InCrV2O8 (C2/m)

The starting structure is that of CrVO4 (Cmcm), with 1/2 of the Cr replaced by In in one ordered arrangement.

How was it computed?
VASP relaxed the cell in PBEsol, with PBE PAW potentials (O, V_sv, Cr_pv, In_d), a 520 eV cutoff, Gaussian smearing of 0.02 eV. A copy was also relaxed with the machine-learned potential PET-OMat-S.

Computing times, on virtual CPUs of a shared server
Method | k-points | One run
PBEsol (VASP) | 5×5×4 | 5 min on 2 CPUs
PET-OMat-S | n/a | under 1 s on 1 CPU
One run is the wall time to compute the 12-atom cell from scratch, at fixed geometry with those k-points, plus any analysis of its bands, orbitals and charges, which differs between methods.

The spins were started parallel, and another order may lie lower.

Where are the atoms?
The crystal is monoclinic (C2/m). Its primitive cell in POSCAR format:
InCrV2O8
1.0
1.9034 -4.6649 0
5.0382 0 0
-0.0217 0.0146 6.355
O V Cr In
8 2 1 1
Direct
0.2126 0.74 0.2721
0.7874 0.26 0.7279
0.26 0.7874 0.7279
0.74 0.2126 0.2721
0.2265 0.2265 0.4602
0.7448 0.7448 0.9617
0.7735 0.7735 0.5398
0.2552 0.2552 0.0383
0.6425 0.6425 0.7362
0.3575 0.3575 0.2638
0 0 0.5
0 0 0

V has 4 O at 1.66 to 1.79 Å; Cr has 6 O at 1.91 to 1.97 Å; In has 6 O at 2.15 to 2.19 Å.

What does the calculation predict?
Property | PBEsol | PET-OMat-S
Band gap (eV) | 1.00 | n/a
Formation energy (eV/atom) | −2.186 | n/a
Spin moment per atom (μB) | 0.25 | n/a
Volume per atom (Å³) | 12.45 | 13.28
Bulk modulus (GPa) | n/a | 84
Harmonic-mean electron mass (m_e) | 1.188 | n/a

In PBEsol the valence edge is mainly Cr d; the conduction edge is mainly V d and Cr d. Local-orbital PBE in the program CP2K disagrees on the band gap, giving 1.28 eV.

What is known of its stability?
At 0 K, PET-OMat-S finds no imaginary vibration in a supercell of 48 atoms.